Relaxed structures: Cu2CdSnSe4

In Cu2CdSnSe4, one Sn atom in 4 was replaced by Ti, Pd or W. All runs used one cell of 32 atoms, in which the atoms and the lattice relaxed.

Ti substituting for Sn in Cu2CdSnSe4 (I-42m), 1 in 4, relaxed in r2SCAN:
{"group": "I-4m2", "cell": {"a": 8.251, "c": 22.763}, "sites": [["Cd", "4e", 0, 0, 0.2477], ["Cd", "4f", 0, 0.5, 0.0013], ["Cu", "16j", 0.2467, 0.2483, 0.3763], ["Se", "8i", 0, 0.2317, 0.4342], ["Se", "8i", 0, 0.245, 0.93], ["Se", "8i", 0, 0.2538, 0.6802], ["Se", "8i", 0, 0.2584, 0.1782], ["Sn", "2a", 0, 0, 0], ["Sn", "2c", 0, 0.5, 0.25], ["Sn", "2d", 0, 0.5, 0.75], ["Ti", "2b", 0, 0, 0.5]]}

Ti substituting for Sn in Cu2CdSnSe4 (I-42m), 1 in 4, relaxed in PBEsol:
{"group": "I-4m2", "cell": {"a": 8.181, "c": 22.603}, "sites": [["Cd", "4e", 0, 0, 0.2475], ["Cd", "4f", 0, 0.5, 0.0014], ["Cu", "16j", 0.2468, 0.2482, 0.3764], ["Se", "8i", 0, 0.2323, 0.4337], ["Se", "8i", 0, 0.2472, 0.9291], ["Se", "8i", 0, 0.2516, 0.6794], ["Se", "8i", 0, 0.2566, 0.1771], ["Sn", "2a", 0, 0, 0], ["Sn", "2c", 0, 0.5, 0.25], ["Sn", "2d", 0, 0.5, 0.75], ["Ti", "2b", 0, 0, 0.5]]}

Pd substituting for Sn in Cu2CdSnSe4 (I-42m), 1 in 4, relaxed in r2SCAN:
{"group": "I-4m2", "cell": {"a": 8.262, "c": 22.598}, "sites": [["Cd", "4e", 0, 0, 0.2495], ["Cd", "4f", 0, 0.5, 0.0041], ["Cu", "16j", 0.2417, 0.2506, 0.3778], ["Pd", "2b", 0, 0, 0.5], ["Se", "8i", 0, 0.2353, 0.4336], ["Se", "8i", 0, 0.2459, 0.93], ["Se", "8i", 0, 0.2546, 0.6789], ["Se", "8i", 0, 0.2566, 0.1783], ["Sn", "2a", 0, 0, 0], ["Sn", "2c", 0, 0.5, 0.25], ["Sn", "2d", 0, 0.5, 0.75]]}

Pd substituting for Sn in Cu2CdSnSe4 (I-42m), 1 in 4, relaxed in PBEsol:
{"group": "I-4m2", "cell": {"a": 8.191, "c": 22.445}, "sites": [["Cd", "4e", 0, 0, 0.2488], ["Cd", "4f", 0, 0.5, 0.0045], ["Cu", "16j", 0.2428, 0.2498, 0.3776], ["Pd", "2b", 0, 0, 0.5], ["Se", "8i", 0, 0.234, 0.4334], ["Se", "8i", 0, 0.249, 0.9293], ["Se", "8i", 0, 0.2517, 0.6782], ["Se", "8i", 0, 0.255, 0.1769], ["Sn", "2a", 0, 0, 0], ["Sn", "2c", 0, 0.5, 0.25], ["Sn", "2d", 0, 0.5, 0.75]]}

W substituting for Sn in Cu2CdSnSe4 (I-42m), 1 in 4, spin-polarized, relaxed in r2SCAN:
{"group": "I-4m2", "cell": {"a": 8.258, "c": 22.767}, "sites": [["Cd", "4e", 0, 0, 0.2473], ["Cd", "4f", 0, 0.5, 0.0014], ["Cu", "16j", 0.2477, 0.2479, 0.3761], ["Se", "8i", 0, 0.2315, 0.4337], ["Se", "8i", 0, 0.2454, 0.93], ["Se", "8i", 0, 0.2534, 0.6805], ["Se", "8i", 0, 0.2587, 0.1778], ["Sn", "2a", 0, 0, 0], ["Sn", "2c", 0, 0.5, 0.25], ["Sn", "2d", 0, 0.5, 0.75], ["W", "2b", 0, 0, 0.5]]}

W substituting for Sn in Cu2CdSnSe4 (I-42m), 1 in 4, spin-polarized, relaxed in PBEsol (doubtful):
{"group": "I-4m2", "cell": {"a": 8.189, "c": 22.65}, "sites": [["Cd", "4e", 0, 0, 0.2451], ["Cd", "4f", 0, 0.5, 0.0022], ["Cu", "16j", 0.2462, 0.2486, 0.624], ["Se", "8i", 0, 0.2277, 0.4339], ["Se", "8i", 0, 0.2471, 0.6802], ["Se", "8i", 0, 0.2487, 0.9294], ["Se", "8i", 0, 0.258, 0.1753], ["Sn", "2a", 0, 0, 0], ["Sn", "2c", 0, 0.5, 0.25], ["Sn", "2d", 0, 0.5, 0.75], ["W", "2b", 0, 0, 0.5]]}
